Crystal record: ScCoGe (Pnma)

The starting structure is Materials Project mp-1095261.

Method
VASP relaxed the atoms and the lattice in PBE, with PBE PAW potentials (Sc_sv, Co, Ge_d), a 520 eV cutoff, Gaussian smearing of 0.1 eV and 4×7×4 k-points along the computed cell's own vectors. The spins are collinear and spin–orbit coupling is left out, so no moment has an orbital part. An atom's moment is the part within a sphere round it, so the atoms' moments needn't add up to the cell's.

Computing times, on virtual CPUs of a shared server
Method | k-points | Work | Runs | Total CPU time
PBE (VASP) | 4×7×4 | 1 cell of 12 atoms, relaxed | 5 | 5.2 h
A total includes any relaxation, mostly from another method's geometry, and further runs for band edges, spin states, other properties or references, whose cells and meshes can differ.

The PBE formation energy is against the pure elements, each relaxed by the same method, and has no fitted corrections. In a test on known compounds, such values lay typically 0.05 eV per atom from measured enthalpies, and over 0.18 in one case of ten. It doesn't show whether the crystal is stable against other compounds.

Results
Net spin moment of the 12-atom cell: PBE gives 0.00 μB
Formation energy: PBE gives −0.723 eV/atom
Volume: PBE gives 15.46 Å³ per atom

In PBE the state given has no atom with a moment of 0.1 μB or more, and no gap or one of under 0.1 eV. Its spins started with sizes of 2.5 μB on Co. The crystal was first relaxed from a start with parallel spins, and two other patterns of signs were then tried at that geometry. Both ended with much the same moments as the first. An order that wasn't tried may lie lower. The relaxation kept the symmetry of the atoms and their starting spins. Any distortions of under 0.02 Å were then averaged out.

Structure
The crystal is orthorhombic, Pnma (No. 62), with a = 6.503 Å, b = 4.069 Å, c = 7.012 Å. These and the sites are of the conventional cell, and the computed one has 12 atoms.

Element | Site | Position | Spin moment in PBE (μB)
Sc | 4c | 0.0041, 3/4, 0.2996 | 0.00
Co | 4c | 0.1531, 1/4, 0.0613 | 0.00
Ge | 4c | 0.2860, 1/4, 0.3914 | 0.00